Relaxed structures: Ag

The crystal structure of Ag was changed from fcc to I4/mmm, Cmcm or hcp. The composition was held, and the atoms and the lattice relaxed within each structure's symmetry.

Ag (I4/mmm), unstable to distortion according to a learned potential, relaxed in PBEsol (GPAW):
{"group": "I4/mmm", "cell": {"a": 3.359, "c": 2.976}, "sites": [["Ag", "2a", 0, 0, 0]]}

Ag (Cmcm), unstable to distortion according to a learned potential, relaxed in PBEsol (GPAW):
{"group": "Cmcm", "cell": {"a": 2.759, "b": 8.989, "c": 2.813}, "sites": [["Ag", "4c", 0, 0.1335, 0.75]]}
